Relaxed structures: InGaSe2I2

Biaxial strain was applied to InGaSe2I2 in the (010) plane. Positive strain is tensile. Indices refer to the conventional cell of the ordered crystal (Cm). The atoms and the rest of the lattice relaxed, so that the only stress is the imposed one.

InGaSe2I2 (Cm), relaxed in rVV10 (our DFT code):
{"group": "Cm", "cell": {"a": 15.238, "b": 4.101, "c": 7.235, "beta": 117.2}, "sites": [["Ga", "2a", 0.1769, 0, 0.2988], ["I", "2a", 0.1091, 0, 0.9008], ["I", "2a", 0.3888, 0.5, 0.1263], ["In", "2a", 0.3298, 0.5, 0.7113], ["Se", "2a", 0.1316, 0.5, 0.4468], ["Se", "2a", 0.3637, 0, 0.516]]}

InGaSe2I2 (Cm), relaxed in HSE06+D3(BJ) (our DFT code):
{"group": "Cm", "cell": {"a": 14.84, "b": 3.984, "c": 7.159, "beta": 117.71}, "sites": [["Ga", "2a", 0.1758, 0, 0.3023], ["I", "2a", 0.1079, 0, 0.9086], ["I", "2a", 0.3869, 0.5, 0.1167], ["In", "2a", 0.3331, 0.5, 0.7096], ["Se", "2a", 0.1325, 0.5, 0.4498], ["Se", "2a", 0.3638, 0, 0.513]]}

InGaSe2I2 (Cm), relaxed in LDA (CP2K):
{"group": "Cm", "cell": {"a": 14.869, "b": 3.981, "c": 7.205, "beta": 118.94}, "sites": [["Ga", "2a", 0.3267, 0.5, 0.9598], ["I", "2a", 0.1158, 0, 0.3478], ["I", "2a", 0.4002, 0.5, 0.7066], ["In", "2a", 0.1563, 0, 0.0245], ["Se", "2a", 0.137, 0.5, 0.774], ["Se", "2a", 0.364, 0, 0.1873]]}

InGaSe2I2 (Cm), -1.5% biaxial strain in the (010) plane, relaxed in r2SCAN+D3(BJ) (our DFT code):
6
Lattice="-0.0001 -0.0001 4.0495 -0.0039 -7.2075 -0.0003 6.7187 3.7402 -2.0251" pbc="T T T"
I 1.422 -5.727 -0.001
Se 4.844 -1.018 0
Ga 2.367 -0.855 0
In 4.471 -2.63 2.024
Se 1.819 -2.204 2.024
I 5.221 2.032 2.024

InGaSe2I2 (Cm), -1.5% biaxial strain in the (010) plane, relaxed in rVV10 (our DFT code):
{"group": "Cm", "cell": {"a": 14.998, "b": 4.135, "c": 7.121, "beta": 117.16}, "sites": [["Ga", "2a", 0.3231, 0.5, 0.7036], ["I", "2a", 0.1111, 0, 0.8658], ["I", "2a", 0.3906, 0.5, 0.1074], ["In", "2a", 0.1705, 0, 0.2865], ["Se", "2a", 0.1343, 0.5, 0.4789], ["Se", "2a", 0.3704, 0, 0.5579]]}

InGaSe2I2 (Cm), -1.5% biaxial strain in the (010) plane, relaxed in HSE06+D3(BJ) (our DFT code):
6
Lattice="-0.0002 -0.0001 4.008 0.1423 -7.0444 -0.0003 6.4079 3.5194 -2.0045" pbc="T T T"
I 1.511 -5.589 -0.002
Se 4.755 -1.06 0
Ga 2.291 -0.882 0
In 4.375 -2.665 2.004
Se 1.741 -2.23 2.003
I 4.977 1.851 2.005

InGaSe2I2 (Cm), -1.5% biaxial strain in the (010) plane, relaxed in LDA (CP2K):
6
Lattice="0.0007 -0.0005 4.0076 0.0692 -7.0992 0.0004 6.3732 3.6162 -2.0031" pbc="T T T"
I 1.347 -5.66 0.001
Ga 2.218 -0.919 0.001
Se 4.678 -0.928 0
In 4.437 -2.574 2.004
Se 1.74 -2.279 2.005
I 4.91 1.91 2.005

InGaSe2I2 (Cm), -0.75% biaxial strain in the (010) plane, relaxed in r2SCAN+D3(BJ) (our DFT code):
{"group": "Cm", "cell": {"a": 15.229, "b": 4.038, "c": 7.262, "beta": 117.28}, "sites": [["Ga", "2a", 0.3234, 0.5, 0.9492], ["I", "2a", 0.1114, 0, 0.3408], ["I", "2a", 0.3936, 0.5, 0.6955], ["In", "2a", 0.1677, 0, 0.0447], ["Se", "2a", 0.1401, 0.5, 0.7949], ["Se", "2a", 0.3638, 0, 0.1748]]}

InGaSe2I2 (Cm), -0.75% biaxial strain in the (010) plane, relaxed in rVV10 (our DFT code):
{"group": "Cm", "cell": {"a": 15.112, "b": 4.117, "c": 7.175, "beta": 117.16}, "sites": [["Ga", "2a", 0.3231, 0.5, 0.7024], ["I", "2a", 0.1111, 0, 0.8696], ["I", "2a", 0.3908, 0.5, 0.1034], ["In", "2a", 0.1703, 0, 0.2876], ["Se", "2a", 0.1353, 0.5, 0.4816], ["Se", "2a", 0.3694, 0, 0.5554]]}

InGaSe2I2 (Cm), -0.75% biaxial strain in the (010) plane, relaxed in HSE06+D3(BJ) (our DFT code):
6
Lattice="-0.0003 -0.0001 3.9956 0.1434 -7.098 -0.0003 6.4568 3.5462 -1.9984" pbc="T T T"
I 1.524 -5.657 -0.001
Se 4.781 -1.065 0
Ga 2.312 -0.893 0
In 4.403 -2.681 1.997
Se 1.765 -2.25 1.997
I 5.015 1.889 1.997

InGaSe2I2 (Cm), -0.75% biaxial strain in the (010) plane, relaxed in LDA (CP2K):
6
Lattice="0.0004 -0.0001 3.9933 0.0697 -7.1532 -0.0004 6.4219 3.6435 -1.9961" pbc="T T T"
I 1.351 -5.729 -0.001
Ga 2.242 -0.927 0.001
Se 4.706 -0.934 0
In 4.466 -2.591 1.997
Se 1.766 -2.295 1.998
I 4.945 1.946 1.996

InGaSe2I2 (Cm), +0.75% biaxial strain in the (010) plane, relaxed in r2SCAN+D3(BJ) (our DFT code):
6
Lattice="0 -0.0003 4.0213 -0.004 -7.3722 0 6.8721 3.8257 -2.0111" pbc="T T T"
I 1.473 -5.931 0
Se 4.924 -1.044 -0.001
Ga 2.437 -0.886 -0.001
In 4.545 -2.68 2.01
Se 1.889 -2.253 2.01
I 5.336 2.154 2.012

InGaSe2I2 (Cm), +0.75% biaxial strain in the (010) plane, relaxed in rVV10 (our DFT code):
{"group": "Cm", "cell": {"a": 15.341, "b": 4.088, "c": 7.284, "beta": 117.16}, "sites": [["Ga", "2a", 0.177, 0, 0.2998], ["I", "2a", 0.1093, 0, 0.9044], ["I", "2a", 0.3887, 0.5, 0.1229], ["In", "2a", 0.3296, 0.5, 0.7103], ["Se", "2a", 0.1324, 0.5, 0.4483], ["Se", "2a", 0.3629, 0, 0.5144]]}

InGaSe2I2 (Cm), +0.75% biaxial strain in the (010) plane, relaxed in HSE06+D3(BJ) (our DFT code):
6
Lattice="-0.0005 0 3.975 0.1455 -7.2053 -0.0005 6.5545 3.5998 -1.9884" pbc="T T T"
I 1.556 -5.79 -0.001
Se 4.833 -1.08 0
Ga 2.356 -0.914 -0.001
In 4.454 -2.715 1.987
Se 1.811 -2.286 1.987
I 5.089 1.967 1.986

InGaSe2I2 (Cm), +0.75% biaxial strain in the (010) plane, relaxed in LDA (CP2K):
6
Lattice="0.001 0.0001 3.9703 0.0708 -7.2614 -0.0007 6.5187 3.6985 -1.9835" pbc="T T T"
I 1.367 -5.866 -0.001
Se 4.763 -0.951 0
Ga 2.291 -0.941 0.002
In 4.518 -2.628 1.985
Se 1.816 -2.322 1.987
I 5.017 2.02 1.984

InGaSe2I2 (Cm), +1.5% biaxial strain in the (010) plane, relaxed in r2SCAN+D3(BJ) (our DFT code):
6
Lattice="-0.0003 -0.0003 4.0147 -0.004 -7.4271 -0.0001 6.9234 3.8542 -2.0082" pbc="T T T"
I 1.494 -5.998 -0.001
Se 4.95 -1.055 -0.001
Ga 2.46 -0.896 -0.001
In 4.568 -2.697 2.007
Se 1.912 -2.268 2.006
I 5.373 2.195 2.009

InGaSe2I2 (Cm), +1.5% biaxial strain in the (010) plane, relaxed in rVV10 (our DFT code):
{"group": "Cm", "cell": {"a": 15.455, "b": 4.077, "c": 7.338, "beta": 117.16}, "sites": [["Ga", "2a", 0.1772, 0, 0.3008], ["I", "2a", 0.1095, 0, 0.9083], ["I", "2a", 0.3885, 0.5, 0.1192], ["In", "2a", 0.3294, 0.5, 0.7092], ["Se", "2a", 0.1332, 0.5, 0.4497], ["Se", "2a", 0.3621, 0, 0.5129]]}

InGaSe2I2 (Cm), +1.5% biaxial strain in the (010) plane, relaxed in HSE06+D3(BJ) (our DFT code):
6
Lattice="-0.0003 -0.0001 3.9669 0.1466 -7.2589 -0.0004 6.6032 3.6266 -1.9842" pbc="T T T"
I 1.575 -5.856 0
Se 4.859 -1.089 0
Ga 2.379 -0.924 0
In 4.478 -2.732 1.983
Se 1.834 -2.302 1.983
I 5.124 2.005 1.982

InGaSe2I2 (Cm), +1.5% biaxial strain in the (010) plane, relaxed in LDA (CP2K):
6
Lattice="0.0011 0.0002 3.9611 0.0713 -7.3154 -0.0009 6.5672 3.726 -1.9786" pbc="T T T"
I 1.38 -5.931 -0.001
Se 4.793 -0.966 0
Ga 2.317 -0.945 0.002
In 4.537 -2.649 1.981
Se 1.838 -2.332 1.983
I 5.054 2.056 1.979

InGaSe2I2 (Cm), +1.5% biaxial strain in the (010) plane, other dimensions held, relaxed in r2SCAN+D3(BJ) (our DFT code):
{"group": "Cm", "cell": {"a": 15.575, "b": 4.03, "c": 7.427, "beta": 117.28}, "sites": [["Ga", "2a", 0.3222, 0.5, 0.9496], ["I", "2a", 0.1119, 0, 0.3311], ["I", "2a", 0.3917, 0.5, 0.7033], ["In", "2a", 0.17, 0, 0.0455], ["Se", "2a", 0.1424, 0.5, 0.7987], ["Se", "2a", 0.3617, 0, 0.1717]]}

InGaSe2I2 (Cm), +1.5% biaxial strain in the (010) plane, other dimensions held, relaxed in rVV10 (our DFT code):
{"group": "Cm", "cell": {"a": 15.455, "b": 4.107, "c": 7.338, "beta": 117.16}, "sites": [["Ga", "2a", 0.3227, 0.5, 0.6991], ["I", "2a", 0.1116, 0, 0.8808], ["I", "2a", 0.3904, 0.5, 0.0918], ["In", "2a", 0.1707, 0, 0.2911], ["Se", "2a", 0.138, 0.5, 0.4858], ["Se", "2a", 0.3667, 0, 0.5514]]}

InGaSe2I2 (Cm), +1.5% biaxial strain in the (010) plane, other dimensions held, relaxed in HSE06+D3(BJ) (our DFT code):
{"group": "Cm", "cell": {"a": 15.067, "b": 3.981, "c": 7.26, "beta": 117.62}, "sites": [["Ga", "2a", 0.1768, 0, 0.3039], ["I", "2a", 0.1091, 0, 0.9157], ["I", "2a", 0.3868, 0.5, 0.1103], ["In", "2a", 0.3312, 0.5, 0.7072], ["Se", "2a", 0.1339, 0.5, 0.4503], ["Se", "2a", 0.3622, 0, 0.5127]]}

InGaSe2I2 (Cm), +1.5% biaxial strain in the (010) plane, other dimensions held, relaxed in LDA (CP2K):
{"group": "Cm", "cell": {"a": 15.094, "b": 3.98, "c": 7.316, "beta": 118.96}, "sites": [["Ga", "2a", 0.3253, 0.5, 0.9579], ["I", "2a", 0.1159, 0, 0.3421], ["I", "2a", 0.3998, 0.5, 0.7124], ["In", "2a", 0.1585, 0, 0.0269], ["Se", "2a", 0.1379, 0.5, 0.7777], ["Se", "2a", 0.3625, 0, 0.1831]]}
